Tetragonal Hf2Cu2GeSiSb2 from first principles

This crystal was modelled from Zr2Cu2GeSiSb2 (P-4m2) by replacing Zr by Hf.

How was it computed?
Our DFT code relaxed the cell in r2SCAN, with our DFT code's soft PAW datasets, plane waves to 500 eV, Gaussian smearing of 0.1 eV. A copy was also relaxed with the hybrid HSE06 (our DFT code), PBEsol (our DFT code) and the machine-learned potential PET-OMat-S.

Computing times, on virtual CPUs of a shared AMD EPYC server
Method | k-points | One run
r2SCAN (our DFT code) | 11×11×4 | 1.7 min on 1 CPU
PBEsol (our DFT code) | 11×11×4 | 70 s on 1 CPU
r2SCAN-L (VASP) | 11×11×4 | not given
r2SCAN+SOC (our DFT code) | 11×11×4 | 2.3 min on 2 CPUs
HSE06 (our DFT code) | 9×9×3 | 60 s on 6 CPUs
PET-OMat-S | n/a | under 1 s on 1 CPU
One run is the wall time to compute the 8-atom cell from scratch, at fixed geometry with those k-points, plus any analysis of its bands, orbitals and charges, which differs between methods.

HSE06 tends to make a metal's bands too wide and its moments too large, so a GGA is often nearer to measurement. The density of states is a broadened average over interpolated bands, and can be 20% or more from the value at the Fermi level itself.

Where are the atoms?
Tetragonal, P-4m2 (No. 115), with a = 3.801 Å, c = 10.131 Å
Si 1d (0, 0, 1/2)
Cu 1a (0, 0, 0), 1b (1/2, 1/2, 0)
Ge 1c (1/2, 1/2, 1/2)
Hf 2g (0, 1/2, 0.2937)
Sb 2g (1/2, 0, 0.1825)

What is known of its stability?
At 0 K, PBEsol finds no imaginary vibration at the zone centre.

What does the calculation predict?
Property | r2SCAN | HSE06 | PBEsol | PET-OMat-S
Formation energy (eV/atom) | −0.332 | −0.404 | −0.359 | −0.297
Volume per atom (Å³) | 18.30 | 18.35 | 17.74 | 18.42
Bulk modulus (GPa) | 110 | 108 | 116 | 104
Density of states at E_F (states/eV per atom) | 0.19 | 0.12 | 0.21 | n/a
Shear modulus (GPa) | 54 | 59 | 51 | 38
Debye temperature from elasticity (K) | 302 | 316 | 294 | 254
Highest phonon at Γ (cm⁻¹) | n/a | 300 | 291 | 280

It has no band gap in r2SCAN. It has none in HSE06 either.